Relaxed structures: CoNiCuAl3

In CoNiCuAl3, one Ni atom in 4 was replaced by Fe or Au. All runs used one cell of 24 atoms, in which the atoms and the lattice relaxed.

CoNiCuAl3 (P4mm), spin-polarized, relaxed in r2SCAN:
{"group": "P4mm", "cell": {"a": 2.875, "c": 8.707}, "sites": [["Al", "1b", 0.5, 0.5, 0.1706], ["Al", "1b", 0.5, 0.5, 0.4864], ["Al", "1b", 0.5, 0.5, 0.8431], ["Co", "1a", 0, 0, 0.3309], ["Cu", "1a", 0, 0, 0.664], ["Ni", "1a", 0, 0, 0.005]]}

CoNiCuAl3 (P4mm), spin-polarized, relaxed in HSE06 (doubtful):
{"group": "P4mm", "cell": {"a": 2.891, "c": 8.776}, "sites": [["Al", "1b", 0.5, 0.5, 0.1709], ["Al", "1b", 0.5, 0.5, 0.4841], ["Al", "1b", 0.5, 0.5, 0.8458], ["Co", "1a", 0, 0, 0.3305], ["Cu", "1a", 0, 0, 0.6644], ["Ni", "1a", 0, 0, 0.0043]]}

CoNiCuAl3 (P4mm), spin-polarized, relaxed in HSE12 (doubtful):
{"group": "P4mm", "cell": {"a": 2.904, "c": 8.773}, "sites": [["Al", "1b", 0.5, 0.5, 0.1665], ["Al", "1b", 0.5, 0.5, 0.4871], ["Al", "1b", 0.5, 0.5, 0.847], ["Co", "1a", 0, 0, 0.3301], ["Cu", "1a", 0, 0, 0.6677], ["Ni", "1a", 0, 0, 0.0016]]}

Fe substituting for Ni in CoNiCuAl3 (P4mm), 1 in 4, spin-polarized, relaxed in r2SCAN:
{"group": "I4mm", "cell": {"a": 5.759, "c": 17.394}, "sites": [["Al", "8c", 0.2474, 0.2474, 0.9149], ["Al", "8c", 0.2499, 0.2499, 0.2567], ["Al", "8c", 0.25, 0.25, 0.5784], ["Co", "2a", 0, 0, 0.3351], ["Co", "2a", 0, 0, 0.8329], ["Co", "4b", 0, 0.5, 0.3343], ["Cu", "2a", 0, 0, 0.1674], ["Cu", "2a", 0, 0, 0.6676], ["Cu", "4b", 0, 0.5, 0.1686], ["Fe", "2a", 0, 0, 0.0002], ["Ni", "2a", 0, 0, 0.4966], ["Ni", "4b", 0, 0.5, 0.4972]]}

Fe substituting for Ni in CoNiCuAl3 (P4mm), 1 in 4, spin-polarized, relaxed in PBEsol:
{"group": "I4mm", "cell": {"a": 5.699, "c": 17.603}, "sites": [["Al", "8c", 0.2479, 0.2479, 0.9153], ["Al", "8c", 0.2489, 0.2489, 0.2566], ["Al", "8c", 0.2492, 0.2492, 0.0781], ["Co", "2a", 0, 0, 0.3369], ["Co", "2a", 0, 0, 0.8339], ["Co", "4b", 0, 0.5, 0.3344], ["Cu", "2a", 0, 0, 0.1658], ["Cu", "2a", 0, 0, 0.6674], ["Cu", "4b", 0, 0.5, 0.1686], ["Fe", "2a", 0, 0, 0.9984], ["Ni", "2a", 0, 0, 0.4974], ["Ni", "4b", 0, 0.5, 0.4971]]}

Fe substituting for Ni in CoNiCuAl3 (P4mm), 1 in 4, spin-polarized, relaxed in HSE06 (doubtful):
{"group": "I4mm", "cell": {"a": 5.827, "c": 17.435}, "sites": [["Al", "8c", 0.2449, 0.2449, 0.9159], ["Al", "8c", 0.2495, 0.2495, 0.0768], ["Al", "8c", 0.2496, 0.2496, 0.7571], ["Co", "2a", 0, 0, 0.3362], ["Co", "2a", 0, 0, 0.831], ["Co", "4b", 0, 0.5, 0.334], ["Cu", "2a", 0, 0, 0.1681], ["Cu", "2a", 0, 0, 0.6659], ["Cu", "4b", 0, 0.5, 0.1663], ["Fe", "2a", 0, 0, 0.0015], ["Ni", "2a", 0, 0, 0.4987], ["Ni", "4b", 0, 0.5, 0.4993]]}

Fe substituting for Ni in CoNiCuAl3 (P4mm), 1 in 4, spin-polarized, relaxed in HSE12 (doubtful):
{"group": "I4mm", "cell": {"a": 5.831, "c": 17.445}, "sites": [["Al", "8c", 0.2443, 0.2443, 0.9165], ["Al", "8c", 0.249, 0.249, 0.7569], ["Al", "8c", 0.2494, 0.2494, 0.0764], ["Co", "2a", 0, 0, 0.3365], ["Co", "2a", 0, 0, 0.8308], ["Co", "4b", 0, 0.5, 0.3341], ["Cu", "2a", 0, 0, 0.1677], ["Cu", "2a", 0, 0, 0.6656], ["Cu", "4b", 0, 0.5, 0.166], ["Fe", "2a", 0, 0, 0.0018], ["Ni", "2a", 0, 0, 0.4994], ["Ni", "4b", 0, 0.5, 0.4994]]}

Au substituting for Ni in CoNiCuAl3 (P4mm), 1 in 4, spin-polarized, relaxed in r2SCAN:
{"group": "I4mm", "cell": {"a": 5.817, "c": 17.559}, "sites": [["Al", "8c", 0.2397, 0.2397, 0.5819], ["Al", "8c", 0.2416, 0.2416, 0.4113], ["Al", "8c", 0.2498, 0.2498, 0.7565], ["Au", "2a", 0, 0, 0.9976], ["Co", "2a", 0, 0, 0.3309], ["Co", "2a", 0, 0, 0.8338], ["Co", "4b", 0, 0.5, 0.3335], ["Cu", "2a", 0, 0, 0.1691], ["Cu", "2a", 0, 0, 0.6733], ["Cu", "4b", 0, 0.5, 0.1685], ["Ni", "2a", 0, 0, 0.4964], ["Ni", "4b", 0, 0.5, 0.498]]}

Au substituting for Ni in CoNiCuAl3 (P4mm), 1 in 4, spin-polarized, relaxed in PBEsol:
{"group": "I4mm", "cell": {"a": 5.798, "c": 17.558}, "sites": [["Al", "8c", 0.24, 0.24, 0.582], ["Al", "8c", 0.2418, 0.2418, 0.4116], ["Al", "8c", 0.2499, 0.2499, 0.2563], ["Au", "2a", 0, 0, 0.9975], ["Co", "2a", 0, 0, 0.331], ["Co", "2a", 0, 0, 0.8337], ["Co", "4b", 0, 0.5, 0.3334], ["Cu", "2a", 0, 0, 0.169], ["Cu", "2a", 0, 0, 0.6735], ["Cu", "4b", 0, 0.5, 0.1686], ["Ni", "2a", 0, 0, 0.4964], ["Ni", "4b", 0, 0.5, 0.4976]]}

Au substituting for Ni in CoNiCuAl3 (P4mm), 1 in 4, spin-polarized, relaxed in HSE06 (doubtful):
{"group": "I4mm", "cell": {"a": 5.834, "c": 17.724}, "sites": [["Al", "8c", 0.2385, 0.2385, 0.5803], ["Al", "8c", 0.241, 0.241, 0.4112], ["Al", "8c", 0.2495, 0.2495, 0.758], ["Au", "2a", 0, 0, 0.9975], ["Co", "2a", 0, 0, 0.3308], ["Co", "2a", 0, 0, 0.8347], ["Co", "4b", 0, 0.5, 0.3336], ["Cu", "2a", 0, 0, 0.1689], ["Cu", "2a", 0, 0, 0.6741], ["Cu", "4b", 0, 0.5, 0.1683], ["Ni", "2a", 0, 0, 0.4952], ["Ni", "4b", 0, 0.5, 0.4985]]}

Au substituting for Ni in CoNiCuAl3 (P4mm), 1 in 4, spin-polarized, relaxed in HSE12 (doubtful):
{"group": "I4mm", "cell": {"a": 5.852, "c": 17.761}, "sites": [["Al", "8c", 0.2377, 0.2377, 0.5798], ["Al", "8c", 0.2403, 0.2403, 0.4129], ["Al", "8c", 0.2498, 0.2498, 0.2568], ["Au", "2a", 0, 0, 0.9989], ["Co", "2a", 0, 0, 0.3308], ["Co", "2a", 0, 0, 0.835], ["Co", "4b", 0, 0.5, 0.334], ["Cu", "2a", 0, 0, 0.1677], ["Cu", "2a", 0, 0, 0.6738], ["Cu", "4b", 0, 0.5, 0.1666], ["Ni", "2a", 0, 0, 0.4951], ["Ni", "4b", 0, 0.5, 0.4996]]}
